Relaxed structures: SrFCl

In SrFCl, every Cl atom was replaced by Br or I. Each began in the structure of SrFCl, and the atoms and the lattice relaxed within its symmetry.

SrFCl (P4/nmm), relaxed in PBEsol (VASP):
{"group": "P4/nmm", "origin": 2, "cell": {"a": 4.092, "c": 6.916}, "sites": [["Cl", "2c", 0.25, 0.25, 0.3565], ["F", "2a", 0.25, 0.75, 0], ["Sr", "2c", 0.25, 0.25, 0.7981]]}

SrFCl (P4/nmm), relaxed in vdW-DF-C09 (SIESTA):
{"group": "P4/nmm", "origin": 2, "cell": {"a": 4.069, "c": 6.881}, "sites": [["Cl", "2c", 0.25, 0.25, 0.3567], ["F", "2a", 0.25, 0.75, 0], ["Sr", "2c", 0.25, 0.25, 0.7976]]}

SrFBr (P4/nmm), relaxed in LDA (GPAW):
{"group": "P4/nmm", "origin": 2, "cell": {"a": 4.125, "c": 7.133}, "sites": [["Br", "2c", 0.25, 0.25, 0.3543], ["F", "2a", 0.25, 0.75, 0], ["Sr", "2c", 0.25, 0.25, 0.8131]]}

SrFBr (P4/nmm), relaxed in vdW-DF-C09 (SIESTA):
{"group": "P4/nmm", "origin": 2, "cell": {"a": 4.168, "c": 7.204}, "sites": [["Br", "2c", 0.25, 0.25, 0.3561], ["F", "2a", 0.25, 0.75, 0], ["Sr", "2c", 0.25, 0.25, 0.8124]]}

SrFI (P4/nmm), relaxed in LDA (GPAW):
{"group": "P4/nmm", "origin": 2, "cell": {"a": 4.171, "c": 8.441}, "sites": [["F", "2a", 0.25, 0.75, 0], ["I", "2c", 0.25, 0.25, 0.3385], ["Sr", "2c", 0.25, 0.25, 0.8458]]}

SrFI (P4/nmm), relaxed in vdW-DF-C09 (SIESTA):
{"group": "P4/nmm", "origin": 2, "cell": {"a": 4.225, "c": 8.353}, "sites": [["F", "2a", 0.25, 0.75, 0], ["I", "2c", 0.25, 0.25, 0.3446], ["Sr", "2c", 0.25, 0.25, 0.8423]]}

SrFBr (P4/nmm), held on the lattice of SrFCl, relaxed in PBEsol (VASP):
{"group": "P4/nmm", "origin": 2, "cell": {"a": 4.092, "c": 6.916}, "sites": [["Br", "2c", 0.25, 0.25, 0.3569], ["F", "2a", 0.25, 0.75, 0], ["Sr", "2c", 0.25, 0.25, 0.8075]]}

SrFBr (P4/nmm), held on the lattice of SrFCl, relaxed in LDA (GPAW):
{"group": "P4/nmm", "origin": 2, "cell": {"a": 4.023, "c": 6.803}, "sites": [["Br", "2c", 0.25, 0.25, 0.3565], ["F", "2a", 0.25, 0.75, 0], ["Sr", "2c", 0.25, 0.25, 0.8074]]}

SrFBr (P4/nmm), held on the lattice of SrFCl, relaxed in vdW-DF-C09 (SIESTA):
{"group": "P4/nmm", "origin": 2, "cell": {"a": 4.07, "c": 6.88}, "sites": [["Br", "2c", 0.25, 0.25, 0.3573], ["F", "2a", 0.25, 0.75, 0], ["Sr", "2c", 0.25, 0.25, 0.8075]]}
